Crystal record: BaCr2Fe2O7 (R32)

The starting structure is that of BaSb2Al2O7 (R32), with Al replaced by Fe, and Sb replaced by Cr.

VASP relaxed the atoms and the lattice in PBE+U, with PBE PAW potentials (O, Cr_pv, Fe_pv, Ba_sv_GW), a 520 eV cutoff, Gaussian smearing of 0.05 eV, U = 3.7 eV on Cr d, U = 5.3 eV on Fe d and 5×5×5 k-points along the computed cell's own vectors. r2SCAN was run once at that geometry, with no U, from the same starting spins. Its potential for Cr has the 3p shell in the core. The spins are collinear and spin–orbit coupling is left out, so no moment has an orbital part. An atom's moment is the part within a sphere round it, so the atoms' moments needn't add up to the cell's. In a test, such moments on V to Ni lay typically 0.2 to 0.4 μB from measured ordered moments. In a test, a search of spin orders like the one below ended with antiparallel spins for three in four known antiferromagnets, and with parallel ones for seven in eight ferromagnets.

Computing times, on virtual CPUs of a shared Intel Xeon server
Method | k-points | Work | Runs | Total CPU time
PBE+U (VASP) | 5×5×5 | 1 cell of 24 atoms, relaxed | 10 | 8.9 h
r2SCAN (VASP) | 5×5×5 | 1 cell of 24 atoms, fixed geometry | 1 | 2.2 h
A total includes any relaxation, mostly from another method's geometry, and further runs for band edges, spin states, other properties or references, whose cells and meshes can differ.

A machine-learned potential finds that the relaxed structure, once disturbed, distorts and gains about 86 meV per atom or more. The atoms moved far, or the cell changed much in shape, as it relaxed. So its bonds may not be those of the starting structure. The PBE+U formation energy is against the pure elements, each relaxed by the same method but with no U on Cr or Fe. It includes the fitted corrections of Wang et al. (2021) that the Materials Project uses: −0.687 eV for each O, −1.999 eV for each Cr and −2.256 eV for each Fe. In a test on known compounds, such values lay typically 0.05 eV per atom from measured enthalpies, and over 0.18 in one case of ten. It doesn't show whether the crystal is stable against other compounds.

The crystal is trigonal (R32). Its 24-atom cell in fractional coordinates:
a, b, c = 5.669, 5.669, 17.439 Å; α, β, γ = 80.65°, 80.65°, 60°
O 0.0969 0.72 0.8488
O 0.3343 0.0969 0.8488
O 0.72 0.3343 0.8488
O 0.4031 0.1657 0.6512
O 0.78 0.4031 0.6512
O 0 0 0
O 0.1657 0.78 0.6512
O 0.5969 0.22 0.3488
O 0.8343 0.5969 0.3488
O 0.22 0.8343 0.3488
O 0.9031 0.6657 0.1512
O 0.28 0.9031 0.1512
O 0.5 0.5 0.5
O 0.6657 0.28 0.1512
Cr 0.1218 0.1218 0.6345
Cr 0.3782 0.3782 0.8655
Cr 0.6218 0.6218 0.1345
Cr 0.8782 0.8782 0.3655
Fe 0.0352 0.0352 0.8945
Fe 0.4648 0.4648 0.6055
Fe 0.5352 0.5352 0.3945
Fe 0.9648 0.9648 0.1055
Ba 0.75 0.75 0.75
Ba 0.25 0.25 0.25

Spin moments in μB, in the same order of atoms:
PBE+U: −0.15 −0.15 −0.15 −0.15 −0.15 0.00 −0.15 0.15 0.15 0.15 0.15 0.15 0.00 0.15 2.83 2.83 −2.83 −2.83 −4.14 −4.14 4.14 4.14 −0.01 0.01
r2SCAN: −0.16 −0.16 −0.16 −0.16 −0.16 0.00 −0.16 0.16 0.16 0.16 0.16 0.16 0.00 0.16 2.66 2.66 −2.66 −2.66 −3.87 −3.87 3.87 3.87 −0.01 0.01

Property | Method and value
Net spin moment of the 24-atom cell | PBE+U gives 0.00 μB, r2SCAN gives 0.00 μB
Formation energy | PBE+U gives −1.946 eV/atom
Volume | PBE+U gives 19.86 Å³ per atom

In PBE+U the state given has antiparallel spins that cancel, and a gap at the computed k-points. Its spins started with sizes of 4 μB on Cr and 5 μB on Fe. The cell was doubled to hold this order. The crystal was first relaxed from a start with parallel spins, and two other patterns of signs were then tried at that geometry. The lower lay 107 meV per atom of Cr or Fe below the first state, so it was relaxed in its turn and is the one given. The first had parallel spins, with a net moment of 32.00 μB for this cell. An order that wasn't tried may lie lower. The relaxation kept the symmetry of the atoms and their starting spins. Any distortions of under 0.02 Å were then averaged out.